Relaxed structures: Na3SI

In Na3SI, a fraction x of the Na atoms was replaced by Hg. Every composition used one cell of 5 atoms with 3 of these sites, and the atoms and the lattice relaxed.

Hg3SI (Pm-3m), unstable to distortion according to a learned potential, relaxed in PBE (VASP) (doubtful):
{"group": "Pm-3m", "cell": {"a": 5.403}, "sites": [["Hg", "3d", 0, 0, 0.5], ["I", "1b", 0.5, 0.5, 0.5], ["S", "1a", 0, 0, 0]]}
